Relaxed structures: Hf2V3Pt

In Hf2V3Pt, every Pt atom was replaced by Co, Cu or Ag. Each began in the structure of Hf2V3Pt, and the atoms and the lattice relaxed within its symmetry.

Hf2V3Ag (R-3m), relaxed in PBEsol:
{"group": "R-3m", "cell": {"a": 5.038, "c": 13.332}, "sites": [["Ag", "3a", 0, 0, 0], ["Hf", "6c", 0, 0, 0.3758], ["V", "9d", 0, 0.5, 0.5]]}

Hf2V3Cu (R-3m), held on the lattice of Hf2V3Pt, relaxed in r2SCAN:
{"group": "R-3m", "cell": {"a": 5.081, "c": 13.09}, "sites": [["Cu", "3a", 0, 0, 0], ["Hf", "6c", 0, 0, 0.3738], ["V", "9d", 0, 0.5, 0.5]]}

Hf2V3Cu (R-3m), held on the lattice of Hf2V3Pt, relaxed in PBEsol:
{"group": "R-3m", "cell": {"a": 5.03, "c": 13.064}, "sites": [["Cu", "3a", 0, 0, 0], ["Hf", "6c", 0, 0, 0.3737], ["V", "9d", 0, 0.5, 0.5]]}
